Relaxed structures: Rb2NaBiCl6

Biaxial strain was applied to Rb2NaBiCl6 in the (001) plane. Positive strain is tensile. Indices refer to the conventional cell of the ordered crystal (P4/mmm). The atoms and the rest of the lattice relaxed, so that the only stress is the imposed one.

Rb2NaBiCl6 (P4/mmm), -1% biaxial strain in the (001) plane, relaxed in PBE (VASP):
{"group": "P4/mmm", "cell": {"a": 5.407, "c": 11.477}, "sites": [["Bi", "1c", 0.5, 0.5, 0], ["Cl", "2e", 0, 0.5, 0.5], ["Cl", "2f", 0, 0.5, 0], ["Cl", "2h", 0.5, 0.5, 0.2335], ["Na", "1d", 0.5, 0.5, 0.5], ["Rb", "2g", 0, 0, 0.3217]]}

Rb2NaBiCl6 (P4/mmm), +1% biaxial strain in the (001) plane, relaxed in PBE (VASP):
{"group": "P4/mmm", "cell": {"a": 5.517, "c": 11.348}, "sites": [["Bi", "1c", 0.5, 0.5, 0], ["Cl", "2e", 0, 0.5, 0.5], ["Cl", "2f", 0, 0.5, 0], ["Cl", "2h", 0.5, 0.5, 0.235], ["Na", "1d", 0.5, 0.5, 0.5], ["Rb", "2g", 0, 0, 0.3221]]}

Rb2NaBiCl6 (P4/mmm), +2% biaxial strain in the (001) plane, relaxed in PBE (VASP):
{"group": "P4/mmm", "cell": {"a": 5.571, "c": 11.286}, "sites": [["Bi", "1c", 0.5, 0.5, 0], ["Cl", "2e", 0, 0.5, 0.5], ["Cl", "2f", 0, 0.5, 0], ["Cl", "2h", 0.5, 0.5, 0.2357], ["Na", "1d", 0.5, 0.5, 0.5], ["Rb", "2g", 0, 0, 0.3223]]}

Rb2NaBiCl6 (P4/mmm), +2% biaxial strain in the (001) plane, other dimensions held, relaxed in PBE (VASP):
{"group": "P4/mmm", "cell": {"a": 5.571, "c": 11.412}, "sites": [["Bi", "1c", 0.5, 0.5, 0], ["Cl", "2e", 0, 0.5, 0.5], ["Cl", "2f", 0, 0.5, 0], ["Cl", "2h", 0.5, 0.5, 0.2337], ["Na", "1d", 0.5, 0.5, 0.5], ["Rb", "2g", 0, 0, 0.3233]]}
